Tetragonal BaAgIn6 from first principles

This crystal was derived from BaAgGa6 (P4/mmm) by replacing Ga by Zn, then replacing Zn by In.

How was it computed?
Structure relaxed by r2SCAN in the program VASP. Relaxed separately: PBEsol (VASP), the machine-learned potential PET-OMAD-S and SOGGA (VASP).

Computing times, on virtual CPUs of a shared Intel Xeon server
Method | k-points | One run
r2SCAN (VASP) | 8×8×5 | not given
r2SCAN (GPAW) | 8×8×5 | 2.9 min on 8 CPUs
PBEsol (VASP) | 8×8×5 | not given
SOGGA (VASP) | 8×8×5 | not given
MS2 (VASP) | 8×8×5 | not given
HSE06 (VASP) | 6×6×4 | not given
PET-OMAD-S | n/a | under 1 s on 1 CPU
One run is the wall time to compute the 8-atom cell from scratch, at fixed geometry with those k-points, plus any analysis of its bands, orbitals and charges, which differs between methods. HSE06 (VASP) takes its exact exchange from every second k-point along each axis.

SOGGA is a GGA for solids, which keeps the gradient expansion to second order. The density of states is a broadened average over interpolated bands, and can be 20% or more from the value at the Fermi level itself.

What does the calculation predict?
Formation energy (eV/atom): r2SCAN gives −0.351, PBEsol gives −0.272, PET-OMAD-S gives −0.252, SOGGA gives −0.260
Volume per atom (Å³): r2SCAN gives 27.80, PBEsol gives 26.89, PET-OMAD-S gives 27.00, SOGGA gives 26.45
Bulk modulus (GPa): PET-OMAD-S gives 44
Density of states at E_F (states/eV per atom): r2SCAN gives 0.27, PBEsol gives 0.28, SOGGA gives 0.26

It has no band gap in r2SCAN. It has none in HSE06 either.

What is known of its stability?
At 0 K, PET-OMAD-S finds no imaginary vibration in a supercell of 64 atoms.

Where are the atoms?
data_BaAgIn6
_symmetry_space_group_name_H-M 'P4/mmm'
_symmetry_Int_Tables_number 123
_cell_length_a 4.997
_cell_length_b 4.997
_cell_length_c 8.906
_cell_angle_alpha 90
_cell_angle_beta 90
_cell_angle_gamma 90
loop_
_atom_site_label
_atom_site_fract_x
_atom_site_fract_y
_atom_site_fract_z
In1 0.5 0.5 0.157
In2 0 0.5 0.3328
Ag1 0 0 0.5
Ba1 0 0 0